Orthorhombic FeRuPd2Ni4B4 from first principles

This crystal was derived from FePdNi2B2 (Fmm2; itself made from Ni2B by substitution) by replacing 50% of the Fe by Ru in an ordered pattern.

How was it computed?
Structure relaxed by r2SCAN in the program VASP. Also run on that structure: BEEF-vdW (VASP). Relaxed separately: PBEsol (VASP) and the machine-learned potential SevenNet-l3i5.

Computing times, on virtual CPUs of a shared AMD EPYC server
Method | k-points | One run
r2SCAN (VASP) | 7×6×6 | not given
r2SCAN (GPAW) | 7×6×6 | 26 min on 8 CPUs
PBEsol (VASP) | 7×6×6 | not given
BEEF-vdW (VASP) | 7×6×6 | not given
SevenNet-l3i5 | n/a | under 1 s on 1 CPU
PBEsol+DMFT (w2dynamics) | 8×8×8 | not given
One run is the wall time to compute the 12-atom cell from scratch, at fixed geometry with those k-points, plus any analysis of its bands, orbitals and charges, which differs between methods. DMFT's k-points and times are for primitive cells, which can have fewer atoms, and one run covers its bands and all the iterations of its loop.

r2SCAN tends to overstate a metal's moments. BEEF-vdW is a GGA with nonlocal correlation for dispersion forces, fitted with surface chemistry in mind. The density of states is a broadened average over interpolated bands, and can be 20% or more from the value at the Fermi level itself. The spins were started parallel, and another order may lie lower. The k-mesh alone can make changes of about 3% in the density of states, so its trend here is hardly resolved.

Where are the atoms?
Orthorhombic, Amm2 (No. 38), with a = 4.433 Å, b = 7.372 Å, c = 7.280 Å
B 8f (0.261, 0.247, 0.244)
Ru 2b (1/2, 0, 0.171)
Fe 2a (0, 0, 0.677)
Ni 4e (1/2, 0.171, 0.499), 4d (0, 0.173, 0.001)
Pd 2b (1/2, 0, 0.830), 2a (0, 0, 0.345)

What does the calculation predict?
Method | Formation energy (eV/atom) | Spin moment per atom (μB) | Volume per atom (Å³) | Density of states within 0.4 eV of E_F (states/eV per atom)
r2SCAN | −0.079 | 0.26 | 9.91 | 0.68
PBEsol | −0.148 | 0.12 | 9.65 | 0.77
SevenNet-l3i5 | −0.157 | n/a | 9.94 | n/a
BEEF-vdW | n/a | 0.21 | n/a | 0.76

It has no band gap in r2SCAN. Dynamical mean-field theory (PBEsol+DMFT in w2dynamics; U = 6.6 eV and J = 0.82 eV on Fe d; U = 8.5 eV and J = 0.93 eV on Ni d; U = 5.1 eV and J = 0.7 eV on Pd d; U = 4.7 eV and J = 0.62 eV on Ru d) describes the paramagnet at 600 K. Such results depend on U and J. The paramagnet is a metal whose quasiparticles are damped, so its mass enhancement is rough. It has a mass enhancement of 2.3 and unscreened d moments of up to 1.7 μB.

What is known of its stability?
At 0 K, SevenNet-l3i5 finds it unstable, with imaginary vibration at the zone centre (down to 91i cm⁻¹). Its r2SCAN energy of mixing from FePdNi2B2 and RuPdNi2B2 in the Fmm2 structure is +3 meV/atom.